Relaxed structures: Ag5F4Br

Films of Ag5F4Br with (100) faces were cut to different thicknesses. Each has the bulk's composition, and bare surfaces. Indices refer to the conventional cell of the ordered crystal (I4/m). The in-plane lattice was held at the bulk's, and all atoms relaxed.

Ag5F4Br (I4/m), relaxed in HSE06 (our DFT code):
{"group": "I4/m", "cell": {"a": 8.065, "c": 5.296}, "sites": [["Ag", "2a", 0, 0, 0], ["Ag", "8h", 0.1168, 0.6773, 0.5], ["Br", "2b", 0, 0, 0.5], ["F", "8h", 0.1016, 0.6938, 0]]}

Ag5F4Br (I4/m), relaxed in WC (SIESTA):
{"group": "I4/m", "cell": {"a": 7.866, "c": 5.138}, "sites": [["Ag", "2a", 0, 0, 0], ["Ag", "8h", 0.1051, 0.6618, 0.5], ["Br", "2b", 0, 0, 0.5], ["F", "8h", 0.1201, 0.7062, 0]]}

The (100) surface of Ag5F4Br (I4/m), 3.9 Å film, relaxed in HSE06 (our DFT code):
10
Lattice="8.0633 0 0 0 5.3007 0 0 0 16.3122" pbc="T T F"
F 0.399 0 6.493
Ag 0.389 2.65 6.573
Ag 6.543 0 7.581
F 6.407 2.65 7.769
Br 4.032 0 8.156
Ag 4.032 2.65 8.156
F 1.657 2.65 8.543
Ag 1.52 0 8.731
Ag 7.675 2.65 9.739
F 7.664 0 9.819

The (100) surface of Ag5F4Br (I4/m), 3.9 Å film, relaxed in PBEsol (our DFT code):
10
Lattice="7.8295 0 0 0 5.1279 0 0 0 16.3122" pbc="T T F"
F 0.54 0 6.542
Ag 0.632 2.564 6.915
F 6.111 2.564 7.303
Ag 6.39 0 7.469
Br 3.915 0 8.156
Ag 3.915 2.564 8.156
Ag 1.439 0 8.843
F 1.719 2.564 9.01
Ag 7.197 2.564 9.397
F 7.29 0 9.77

The (100) surface of Ag5F4Br (I4/m), 3.9 Å film, relaxed in r2SCAN (our DFT code):
10
Lattice="7.9424 0 0 0 5.2002 0 0 0 16.3122" pbc="T T F"
F 0.545 0 6.55
Ag 0.575 2.6 6.794
Ag 6.483 0 7.468
F 6.243 2.6 7.453
Br 3.971 0 8.156
Ag 3.971 2.6 8.156
Ag 1.46 0 8.844
F 1.699 2.6 8.859
Ag 7.367 2.6 9.518
F 7.397 0 9.763

The (100) surface of Ag5F4Br (I4/m), 3.9 Å film, relaxed in WC (SIESTA):
10
Lattice="7.8659 0 0 0 5.139 0 0 0 16.3122" pbc="T T F"
F 0.596 0 6.506
Ag 0.666 2.57 6.913
F 6.144 2.57 7.295
Ag 6.475 0 7.484
Br 3.933 0 8.156
Ag 3.933 2.57 8.156
Ag 1.39 0 8.829
F 1.722 2.57 9.017
Ag 7.2 2.57 9.399
F 7.27 0 9.806

The (100) surface of Ag5F4Br (I4/m), 7.8 Å film, relaxed in HSE06 (our DFT code):
20
Lattice="8.0633 0 0 0 5.3007 0 0 0 20.2272" pbc="T T F"
F 0.027 0 6.665
Ag 0.031 2.65 6.729
Br 4.021 0 7.122
Ag 4.036 2.65 8.136
Ag 6.346 0 8.23
Ag 1.726 0 8.299
F 6.461 2.65 8.416
F 1.615 2.65 8.462
F 8.041 0 9.723
Ag 4.059 0 10.047
Ag 8.036 2.65 10.18
F 4.054 2.65 10.505
F 2.417 0 11.765
F 5.634 0 11.811
Ag 2.305 2.65 11.928
Ag 5.749 2.65 11.998
Ag 8.058 0 12.092
Br 0.01 2.65 13.105
Ag 4 0 13.498
F 4.004 2.65 13.562

The (100) surface of Ag5F4Br (I4/m), 7.8 Å film, relaxed in PBEsol (our DFT code):
20
Lattice="7.8295 0 0 0 5.1279 0 0 0 20.2272" pbc="T T F"
F 7.827 0 6.659
Br 3.914 0 6.878
Ag 0.001 2.564 6.907
Ag 1.778 0 8.187
Ag 6.048 0 8.189
Ag 3.916 2.564 8.37
F 1.596 2.564 8.614
F 6.238 2.564 8.615
F 7.828 0 9.494
Ag 3.913 0 9.923
Ag 0.002 2.564 10.304
F 3.916 2.564 10.734
F 2.319 0 11.614
F 5.507 0 11.612
Ag 7.828 0 11.857
Ag 2.137 2.564 12.041
Ag 5.696 2.564 12.038
Ag 3.914 0 13.32
Br 0.001 2.564 13.35
F 3.917 2.564 13.568

The (100) surface of Ag5F4Br (I4/m), 7.8 Å film, relaxed in r2SCAN (our DFT code):
20
Lattice="7.9424 0 0 0 5.2002 0 0 0 20.2272" pbc="T T F"
F 0.005 0 6.705
Br 3.967 0 6.906
Ag 0.007 2.6 6.881
Ag 6.166 0 8.235
Ag 1.777 0 8.25
Ag 3.972 2.6 8.274
F 1.626 2.6 8.58
F 6.318 2.6 8.566
F 7.937 0 9.6
Ag 3.977 0 9.974
Ag 7.936 2.6 10.254
F 3.977 2.6 10.627
F 2.345 0 11.647
F 5.596 0 11.661
Ag 7.942 0 11.954
Ag 2.195 2.6 11.977
Ag 5.747 2.6 11.992
Ag 3.964 0 13.346
Br 0.004 2.6 13.322
F 3.966 2.6 13.522

The (100) surface of Ag5F4Br (I4/m), 11.7 Å film, relaxed in HSE06 (our DFT code):
30
Lattice="8.0633 0 0 0 5.3007 0 0 0 24.1423" pbc="T T F"
Ag 0.625 2.65 6.832
F 0.456 0 6.863
Ag 6.364 0 7.284
F 6.417 2.65 7.359
Br 3.809 0 7.49
Ag 4.042 2.65 8.058
F 1.691 2.65 8.895
Ag 1.417 0 9.068
Ag 7.125 2.65 9.543
F 7.12 0 9.803
Ag 4.829 0 10.448
F 4.808 2.65 10.459
F 2.573 0 11.212
Ag 2.597 2.65 11.207
Ag 0 0 12.071
Br 0 2.65 12.071
F 5.49 0 12.93
Ag 5.467 2.65 12.935
Ag 3.234 0 13.695
F 3.256 2.65 13.683
F 0.943 0 14.339
Ag 0.938 2.65 14.599
Ag 6.646 0 15.074
F 6.373 2.65 15.247
Ag 4.021 2.65 16.084
Br 4.254 0 16.652
F 1.646 2.65 16.784
Ag 1.7 0 16.858
F 7.607 0 17.28
Ag 7.439 2.65 17.31

The (100) surface of Ag5F4Br (I4/m), 11.7 Å film, relaxed in PBEsol (our DFT code):
30
Lattice="7.8295 0 0 0 5.1279 0 0 0 24.1423" pbc="T T F"
F 0.162 0 7.228
Br 3.35 0 7.266
Ag 0.72 2.564 7.295
F 6.255 2.564 7.339
Ag 5.832 0 7.61
Ag 3.938 2.564 7.949
F 1.925 2.564 9.222
Ag 1.287 0 9.264
Ag 6.982 2.564 9.546
F 6.766 0 9.935
Ag 4.49 0 10.221
F 4.735 2.564 10.3
F 2.488 0 11.303
Ag 2.655 2.564 11.439
Ag 0 0 12.071
Br 0 2.564 12.071
Ag 5.175 2.564 12.703
F 5.342 0 12.839
F 3.095 2.564 13.843
Ag 3.34 0 13.921
F 1.063 0 14.207
Ag 0.848 2.564 14.596
Ag 6.543 0 14.878
F 5.905 2.564 14.92
Ag 3.891 2.564 16.193
Ag 1.998 0 16.532
F 1.574 2.564 16.803
Ag 7.109 2.564 16.847
Br 4.479 0 16.876
F 7.667 0 16.914

The (100) surface of Ag5F4Br (I4/m), 11.7 Å film, relaxed in r2SCAN (our DFT code):
30
Lattice="7.9424 0 0 0 5.2002 0 0 0 24.1423" pbc="T T F"
Ag 0.661 2.6 7.139
F 0.29 0 7.166
Br 3.51 0 7.282
F 6.286 2.6 7.335
Ag 6.052 0 7.544
Ag 3.956 2.6 7.998
F 1.811 2.6 9.145
Ag 1.377 0 9.25
Ag 7.061 2.6 9.511
F 6.937 0 9.887
Ag 4.662 0 10.342
F 4.791 2.6 10.33
F 2.556 0 11.32
Ag 2.679 2.6 11.369
Ag 0 0 12.071
Br 0 2.6 12.071
F 5.386 0 12.822
Ag 5.264 2.6 12.773
Ag 3.28 0 13.8
F 3.151 2.6 13.813
F 1.005 0 14.255
Ag 0.882 2.6 14.631
Ag 6.566 0 14.892
F 6.131 2.6 14.998
Ag 3.986 2.6 16.144
Ag 1.89 0 16.599
F 1.657 2.6 16.808
Br 4.433 0 16.86
F 7.652 0 16.976
Ag 7.281 2.6 17.003

The (100) surface of Ag5F4Br (I4/m), 11.7 Å film, relaxed in WC (SIESTA):
30
Lattice="7.8659 0 0 0 5.139 0 0 0 24.1423" pbc="T T F"
F 0.448 0 7.202
Ag 0.702 2.57 7.181
F 6.249 2.57 7.232
Br 3.554 0 7.373
Ag 6.126 0 7.618
Ag 4 2.57 8.066
F 1.852 2.57 9.16
Ag 1.49 0 9.374
Ag 6.982 2.57 9.49
F 6.951 0 9.892
Ag 4.511 0 10.194
F 4.764 2.57 10.374
Ag 2.628 2.57 11.388
F 2.539 0 11.57
Ag 0 0 12.071
Br 0 2.57 12.071
F 5.327 0 12.572
Ag 5.238 2.57 12.754
F 3.102 2.57 13.768
Ag 3.355 0 13.948
F 0.915 0 14.25
Ag 0.884 2.57 14.652
Ag 6.376 0 14.768
F 6.014 2.57 14.983
Ag 3.866 2.57 16.076
Ag 1.74 0 16.524
Br 4.312 0 16.77
F 7.418 0 16.94
F 1.617 2.57 16.911
Ag 7.163 2.57 16.962
